Relaxed structures: ZrGaSn2

Superlattices of ZrGaSn2 and HfGaSn2 were built with (110) interfaces. Each has n planes of Zr and then n of Hf, and n was varied. Indices refer to the conventional cell of the ordered crystal (I4/mmm). On the tetragonal axes of the simpler crystal in which Ga and Zr aren't told apart, (110) is of the type {100}. Each stands free: its atoms and lattice relaxed, so the two kinds of layer share one in-plane lattice. The two pure crystals are given unstrained, in the same structure.

HfZrGa2Sn4 (Cmmm), 1 + 1 superlattice, relaxed in PBEsol (VASP):
{"group": "Cmmm", "cell": {"a": 6.031, "b": 9.245, "c": 6.024}, "sites": [["Ga", "2b", 0, 0.5, 0], ["Ga", "2d", 0, 0, 0.5], ["Hf", "2a", 0, 0, 0], ["Sn", "8m", 0.25, 0.25, 0.2493], ["Zr", "2c", 0, 0.5, 0.5]]}

HfZrGa2Sn4 (Cmme), 2 + 2 superlattice, relaxed in PBEsol (VASP):
{"group": "Cmme", "cell": {"a": 6.026, "b": 9.229, "c": 12.083}, "sites": [["Ga", "4g", 0, 0.25, 0.1229], ["Ga", "4g", 0, 0.25, 0.6261], ["Hf", "4g", 0, 0.25, 0.8709], ["Sn", "4a", 0.25, 0, 0], ["Sn", "4b", 0.25, 0, 0.5], ["Sn", "8l", 0.25, 0, 0.25], ["Zr", "4g", 0, 0.25, 0.3783]]}

HfGaSn2 (I4/mmm), relaxed in PBEsol (VASP):
{"group": "I4/mmm", "cell": {"a": 4.278, "c": 9.151}, "sites": [["Ga", "2b", 0, 0, 0.5], ["Hf", "2a", 0, 0, 0], ["Sn", "4d", 0, 0.5, 0.25]]}
